Relaxed structures: LuNiZnIn

In LuNiZnIn, one Zn atom in 8 was replaced by Cu or Ga. All runs used one cell of 32 atoms, in which the atoms and the lattice relaxed.

Cu substituting for Zn in LuNiZnIn (F-43m), 1 in 8, relaxed in PBEsol (VASP):
{"group": "F-43m", "cell": {"a": 12.905}, "sites": [["Cu", "4a", 0, 0, 0], ["In", "16e", 0.1237, 0.1237, 0.1237], ["In", "16e", 0.1253, 0.1253, 0.6253], ["Lu", "16e", 0.1233, 0.1233, 0.8767], ["Lu", "16e", 0.1251, 0.1251, 0.3749], ["Ni", "4c", 0.25, 0.25, 0.25], ["Ni", "4d", 0.25, 0.25, 0.75], ["Ni", "24f", 0, 0, 0.2505], ["Zn", "4b", 0, 0, 0.5], ["Zn", "24g", 0, 0.25, 0.25]]}

Ga substituting for Zn in LuNiZnIn (F-43m), 1 in 8, relaxed in PBEsol (VASP):
{"group": "F-43m", "cell": {"a": 12.936}, "sites": [["Ga", "4a", 0, 0, 0], ["In", "16e", 0.125, 0.125, 0.625], ["In", "16e", 0.1267, 0.1267, 0.1267], ["Lu", "16e", 0.1248, 0.1248, 0.3752], ["Lu", "16e", 0.1251, 0.1251, 0.8749], ["Ni", "4c", 0.25, 0.25, 0.25], ["Ni", "4d", 0.25, 0.25, 0.75], ["Ni", "24f", 0, 0, 0.2507], ["Zn", "4b", 0, 0, 0.5], ["Zn", "24g", 0.0006, 0.25, 0.75]]}
